Relaxed structures: Ag3Cu3N2

A uniaxial stress strained Ag3Cu3N2 along [110]. Positive strain is tensile. The atoms and the rest of the lattice relaxed, so that the only stress is the imposed one.

Ag3Cu3N2 (P-4m2), -1.5% uniaxial strain along [110], relaxed in PBE (VASP):
{"group": "C222", "cell": {"a": 5.701, "b": 5.854, "c": 8.167}, "sites": [["Ag", "2d", 0, 0, 0.5], ["Ag", "4k", 0.25, 0.25, 0.2382], ["Cu", "2a", 0, 0, 0], ["Cu", "4k", 0.25, 0.25, 0.7691], ["N", "4i", 0, 0, 0.2325]]}

Ag3Cu3N2 (P-4m2), -0.75% uniaxial strain along [110], relaxed in PBE (VASP):
{"group": "C222", "cell": {"a": 5.744, "b": 5.821, "c": 8.163}, "sites": [["Ag", "2d", 0, 0, 0.5], ["Ag", "4k", 0.25, 0.25, 0.2379], ["Cu", "2a", 0, 0, 0], ["Cu", "4k", 0.25, 0.25, 0.7692], ["N", "4i", 0, 0, 0.2325]]}

Ag3Cu3N2 (P-4m2), +0.75% uniaxial strain along [110], relaxed in PBE (VASP):
{"group": "C222", "cell": {"a": 5.755, "b": 5.831, "c": 8.153}, "sites": [["Ag", "2d", 0, 0, 0.5], ["Ag", "4k", 0.25, 0.25, 0.7625], ["Cu", "2a", 0, 0, 0], ["Cu", "4k", 0.25, 0.25, 0.2308], ["N", "4i", 0, 0, 0.2327]]}

Ag3Cu3N2 (P-4m2), +1.5% uniaxial strain along [110], relaxed in PBE (VASP):
{"group": "C222", "cell": {"a": 5.723, "b": 5.874, "c": 8.148}, "sites": [["Ag", "2d", 0, 0, 0.5], ["Ag", "4k", 0.25, 0.25, 0.7627], ["Cu", "2a", 0, 0, 0], ["Cu", "4k", 0.25, 0.25, 0.2308], ["N", "4i", 0, 0, 0.2328]]}

Ag3Cu3N2 (P-4m2), +1.5% uniaxial strain along [110], other dimensions held, relaxed in PBE (VASP):
{"group": "C222", "cell": {"a": 5.787, "b": 5.874, "c": 8.158}, "sites": [["Ag", "2d", 0, 0, 0.5], ["Ag", "4k", 0.25, 0.25, 0.7633], ["Cu", "2a", 0, 0, 0], ["Cu", "4k", 0.25, 0.25, 0.2305], ["N", "4i", 0, 0, 0.2328]]}
